Computed properties of Rh8Pd (I4/mmm)

The starting structure is a calculated one from the Alexandria database (agm005548563).

r2SCAN: meta-GGA DFT (our DFT code), gave the structure
HSE06: hybrid DFT (our DFT code), at the r2SCAN geometry
PBEsol: plane-wave DFT (our DFT code), relaxed for itself
PET-OMat-S: machine-learned potential, relaxed for itself

Computing times, on virtual CPUs of a shared AMD EPYC server
Method | k-points | One run
r2SCAN (our DFT code) | 9×9×9 | 81 s on 1 CPU
r2SCAN (VASP) | 9×9×9 | not given
PBEsol (our DFT code) | 9×9×9 | 43 s on 1 CPU
MVS (VASP) | 9×9×9 | not given
r2SCAN+rVV10 (VASP) | 9×9×9 | not given
HSE06 (our DFT code) | 9×9×9 | 41 s on 16 CPUs
PET-OMat-S | n/a | under 1 s on 1 CPU
PBEsol+DMFT (w2dynamics) | 10×10×10 | not given
One run is the wall time to compute the 9-atom cell from scratch, at fixed geometry with those k-points, plus any analysis of its bands, orbitals and charges, which differs between methods. DMFT's k-points and times are for primitive cells, which can have fewer atoms, and one run covers its bands and all the iterations of its loop.

HSE06 tends to make a metal's bands too wide and its moments too large, so a GGA is often nearer to measurement. The density of states is a broadened average over interpolated bands, and can be 20% or more from the value at the Fermi level itself.

The crystal is tetragonal (I4/mmm). Its primitive cell in extended XYZ format, in Å:
9
Lattice="-4.0453 4.0453 1.9041 4.0453 -4.0453 1.9041 4.0453 4.0453 -1.9041" pbc="T T T"
Rh 2.673 2.673 0
Rh 1.373 1.373 1.904
Rh 1.373 -1.373 1.904
Rh -1.373 1.373 1.904
Rh 2.717 0 0
Rh 5.374 0 0
Rh 0 2.717 0
Rh 0 5.374 0
Pd 0 0 0

Property | r2SCAN | HSE06 | PBEsol | PET-OMat-S
Formation energy (eV/atom) | 0.033 | n/a | 0.030 | 0.028
Volume per atom (Å³) | 13.85 | n/a | 13.62 | 14.18
Bulk modulus (GPa) | n/a | n/a | 284 | 234
Density of states at E_F (states/eV per atom) | 1.42 | 1.02 | 1.42 | n/a
Shear modulus (GPa) | n/a | n/a | 156 | 127
Debye temperature from elasticity (K) | n/a | n/a | 488 | 443
Highest phonon at Γ (cm⁻¹) | n/a | n/a | 234 | 213

It has no band gap in r2SCAN, and the states at the Fermi level are mainly Rh d. It has none in HSE06 either. Dynamical mean-field theory (PBEsol+DMFT in w2dynamics; U = 5.1 eV and J = 0.7 eV on Pd d; U = 4.5 eV and J = 0.67 eV on Rh d) describes the paramagnet at 600 K. Such results depend on U and J. The paramagnet is a Fermi liquid. It has a mass enhancement of 1.2 and no large unscreened d moment.

At 0 K, PBEsol finds no imaginary vibration at the zone centre. In r2SCAN it is unstable against its elements.